Relaxed structures: SrHfO2

In SrHfO2, every Sr atom was replaced by Ca, Ba or Pb. Each began in the structure of SrHfO2, and the atoms and the lattice relaxed within its symmetry.

CaHfO2 (R3m), held on the lattice of SrHfO2, relaxed in PBEsol (VASP):
{"group": "R3m", "cell": {"a": 3.599, "c": 19.498}, "sites": [["Ca", "3a", 0, 0, 0.4878], ["Hf", "3a", 0, 0, 0.9957], ["O", "3a", 0, 0, 0.0983], ["O", "3a", 0, 0, 0.6682]]}
